Computed properties of MgSc3Ru2Ir2Zn4 (Cm)

This crystal was built from MgIrZn (Amm2) by making a 1 + 1 superlattice of Ir and Ru (100) planes (on the ordered crystal's own axes), then replacing 75% of the Mg by Sc in an ordered pattern.

VASP relaxed the cell in r2SCAN, with PBE PAW potentials (Mg, Sc_sv, Zn, Ru_pv, Ir), a 450 eV cutoff, Gaussian smearing of 0.1 eV. A copy was also relaxed with PBEsol (VASP) and the machine-learned potential PET-OMat-S.

Computing times, on virtual CPUs of a shared Intel Xeon server
Method | k-points | One run
r2SCAN (VASP) | 6×6×4 | not given
r2SCAN (GPAW) | 6×6×4 | 8.8 min on 8 CPUs
PBEsol (VASP) | 6×6×4 | not given
PET-OMat-S | n/a | under 1 s on 1 CPU
One run is the wall time to compute the 12-atom cell from scratch, at fixed geometry with those k-points, plus any analysis of its bands, orbitals and charges, which differs between methods.

The density of states is a broadened average over interpolated bands, and can be 20% or more from the value at the Fermi level itself.

The crystal is monoclinic (Cm). Its primitive cell in POSCAR format:
MgSc3Ru2Ir2Zn4
1.0
3.2718 0.0015 -4.3397
3.2718 0.0015 4.3397
-1.639 -6.581 0
Sc Mg Zn Ru Ir
3 1 4 2 2
Direct
0.0046 0.0005 0.0119
0.5005 0.5046 0.0119
0.8515 0.3515 0.396
0.344 0.844 0.3841
0.84 0.8427 0.3667
0.3427 0.34 0.3667
0.1934 0.6934 0.7356
0.6744 0.1744 0.7326
0.1671 0.1707 0.676
0.6707 0.6671 0.676
0.0071 0.5071 0.0537
0.5219 0.0219 0.0604

Formation energy (eV/atom): r2SCAN gives −0.497, PBEsol gives −0.428, PET-OMat-S gives −0.438
Volume per atom (Å³): r2SCAN gives 15.57, PBEsol gives 15.25, PET-OMat-S gives 15.91
Bulk modulus (GPa): PET-OMat-S gives 124
Density of states within 0.4 eV of E_F (states/eV per atom): r2SCAN gives 0.44, PBEsol gives 0.47

It has no band gap in r2SCAN.

At 0 K, PET-OMat-S finds no imaginary vibration in a supercell of 48 atoms. Its r2SCAN energy of mixing from Mg2RuIrZn2 and Sc2RuIrZn2 in the Amm2 structure is −24 meV/atom.